Relaxed structures: Zr

In pure Zr, a fraction x of the Zr atoms was replaced by Zn. Every composition used one cell of 8 atoms, and the atoms and the lattice relaxed.

Zr3Zn (P63/mmc), relaxed in PBEsol (VASP):
{"group": "P6_3/mmc", "cell": {"a": 6.072, "c": 4.977}, "sites": [["Zn", "2d", "1/3", "2/3", 0.75], ["Zr", "6h", 0.1717, 0.3433, 0.25]]}

ZrZn (Pmma), relaxed in PBEsol (VASP):
{"group": "Pmma", "cell": {"a": 4.662, "b": 3.292, "c": 4.66}, "sites": [["Zn", "2f", 0.25, 0.5, 0.7499], ["Zr", "2e", 0.25, 0, 0.25]]}

ZrZn3 (P63/mmc), relaxed in PBEsol (VASP):
{"group": "P6_3/mmc", "cell": {"a": 5.814, "c": 4.293}, "sites": [["Zn", "6h", 0.1567, 0.3134, 0.75], ["Zr", "2c", "1/3", "2/3", 0.25]]}
